Relaxed structures: TiNbRu2

Hydrostatic pressure was applied to TiNbRu2. The atoms and the lattice relaxed at each pressure.

TiNbRu2 (Fm-3m), at 5 GPa, relaxed in PBEsol (VASP):
{"group": "Fm-3m", "cell": {"a": 6.146}, "sites": [["Nb", "4b", 0, 0, 0.5], ["Ru", "8c", 0.25, 0.25, 0.25], ["Ti", "4a", 0, 0, 0]]}

TiNbRu2 (Fm-3m), at 5 GPa, relaxed in r2SCAN (GPAW):
{"group": "Fm-3m", "cell": {"a": 6.194}, "sites": [["Nb", "4b", 0, 0, 0.5], ["Ru", "8c", 0.25, 0.25, 0.25], ["Ti", "4a", 0, 0, 0]]}

TiNbRu2 (Fm-3m), at 5 GPa, relaxed in PBE (SIESTA):
{"group": "Fm-3m", "cell": {"a": 6.226}, "sites": [["Nb", "4b", 0, 0, 0.5], ["Ru", "8c", 0.25, 0.25, 0.25], ["Ti", "4a", 0, 0, 0]]}

TiNbRu2 (Fm-3m), at 10 GPa, relaxed in PBEsol (VASP):
{"group": "Fm-3m", "cell": {"a": 6.109}, "sites": [["Nb", "4b", 0, 0, 0.5], ["Ru", "8c", 0.25, 0.25, 0.25], ["Ti", "4a", 0, 0, 0]]}

TiNbRu2 (Fm-3m), at 10 GPa, relaxed in r2SCAN (GPAW):
{"group": "Fm-3m", "cell": {"a": 6.156}, "sites": [["Nb", "4b", 0, 0, 0.5], ["Ru", "8c", 0.25, 0.25, 0.25], ["Ti", "4a", 0, 0, 0]]}

TiNbRu2 (Fm-3m), at 10 GPa, relaxed in PBE (SIESTA):
{"group": "Fm-3m", "cell": {"a": 6.187}, "sites": [["Nb", "4b", 0, 0, 0.5], ["Ru", "8c", 0.25, 0.25, 0.25], ["Ti", "4a", 0, 0, 0]]}

TiNbRu2 (Fm-3m), at 15 GPa, relaxed in PBEsol (VASP):
{"group": "Fm-3m", "cell": {"a": 6.075}, "sites": [["Nb", "4b", 0, 0, 0.5], ["Ru", "8c", 0.25, 0.25, 0.25], ["Ti", "4a", 0, 0, 0]]}

TiNbRu2 (Fm-3m), at 15 GPa, relaxed in PBE (GPAW):
{"group": "Fm-3m", "cell": {"a": 6.133}, "sites": [["Nb", "4b", 0, 0, 0.5], ["Ru", "8c", 0.25, 0.25, 0.25], ["Ti", "4a", 0, 0, 0]]}

TiNbRu2 (Fm-3m), at 15 GPa, relaxed in r2SCAN (GPAW):
{"group": "Fm-3m", "cell": {"a": 6.121}, "sites": [["Nb", "4b", 0, 0, 0.5], ["Ru", "8c", 0.25, 0.25, 0.25], ["Ti", "4a", 0, 0, 0]]}
